Relaxed structures: Si2CGe

In Si2CGe, one C atom in 8 (site 1 of 2) was replaced by B, N or P. All runs used one cell of 32 atoms, in which the atoms and the lattice relaxed.

B substituting for C (site 1 of 2) in Si2CGe (P3m1), 1 in 8, relaxed in PBE (Quantum ESPRESSO):
{"group": "P3m1", "cell": {"a": 6.959, "c": 11.935}, "sites": [["B", "1a", 0, 0, 0.0801], ["C", "1c", "2/3", "1/3", 0.2921], ["C", "3d", 0.0046, 0.5023, 0.0847], ["C", "3d", 0.1683, 0.3367, 0.2969], ["Ge", "1a", 0, 0, 0.5491], ["Ge", "1c", "2/3", "1/3", 0.8379], ["Ge", "3d", 0.1691, 0.3382, 0.8364], ["Ge", "3d", 0.5012, 0.0024, 0.5467], ["Si", "1a", 0, 0, 0.2464], ["Si", "1a", 0, 0, 0.7492], ["Si", "1c", "2/3", "1/3", 0.0411], ["Si", "1c", "2/3", "1/3", 0.4524], ["Si", "3d", 0.0032, 0.5016, 0.2457], ["Si", "3d", 0.1669, 0.3338, 0.4565], ["Si", "3d", 0.1685, 0.3371, 0.0392], ["Si", "3d", 0.5008, 0.0015, 0.7444]]}

N substituting for C (site 1 of 2) in Si2CGe (P3m1), 1 in 8, relaxed in PBE (Quantum ESPRESSO):
{"group": "P3m1", "cell": {"a": 6.994, "c": 11.765}, "sites": [["C", "1c", "2/3", "1/3", 0.2921], ["C", "3d", 0.0026, 0.5013, 0.085], ["C", "3d", 0.165, 0.33, 0.2913], ["Ge", "1a", 0, 0, 0.5477], ["Ge", "1c", "2/3", "1/3", 0.8347], ["Ge", "3d", 0.0008, 0.5004, 0.5452], ["Ge", "3d", 0.1672, 0.3344, 0.8386], ["N", "1a", 0, 0, 0.0883], ["Si", "1a", 0, 0, 0.244], ["Si", "1a", 0, 0, 0.7491], ["Si", "1c", "2/3", "1/3", 0.0394], ["Si", "1c", "2/3", "1/3", 0.4546], ["Si", "3d", 0.002, 0.501, 0.7465], ["Si", "3d", 0.1657, 0.3313, 0.4542], ["Si", "3d", 0.1723, 0.3447, 0.0425], ["Si", "3d", 0.5004, 0.0007, 0.2467]]}

P substituting for C (site 1 of 2) in Si2CGe (P3m1), 1 in 8, relaxed in PBE (Quantum ESPRESSO):
{"group": "P3m1", "cell": {"a": 7.106, "c": 11.827}, "sites": [["C", "1c", "2/3", "1/3", 0.2877], ["C", "3d", 0.0142, 0.5071, 0.0853], ["C", "3d", 0.1698, 0.3396, 0.2983], ["Ge", "1a", 0, 0, 0.5492], ["Ge", "1c", "2/3", "1/3", 0.8401], ["Ge", "3d", 0.1715, 0.3429, 0.8305], ["Ge", "3d", 0.5028, 0.0055, 0.5448], ["P", "1a", 0, 0, 0.0759], ["Si", "1a", 0, 0, 0.2656], ["Si", "1a", 0, 0, 0.754], ["Si", "1c", "2/3", "1/3", 0.0456], ["Si", "1c", "2/3", "1/3", 0.45], ["Si", "3d", 0.0083, 0.5042, 0.2478], ["Si", "3d", 0.1675, 0.335, 0.46], ["Si", "3d", 0.1893, 0.3787, 0.033], ["Si", "3d", 0.5041, 0.0083, 0.7443]]}
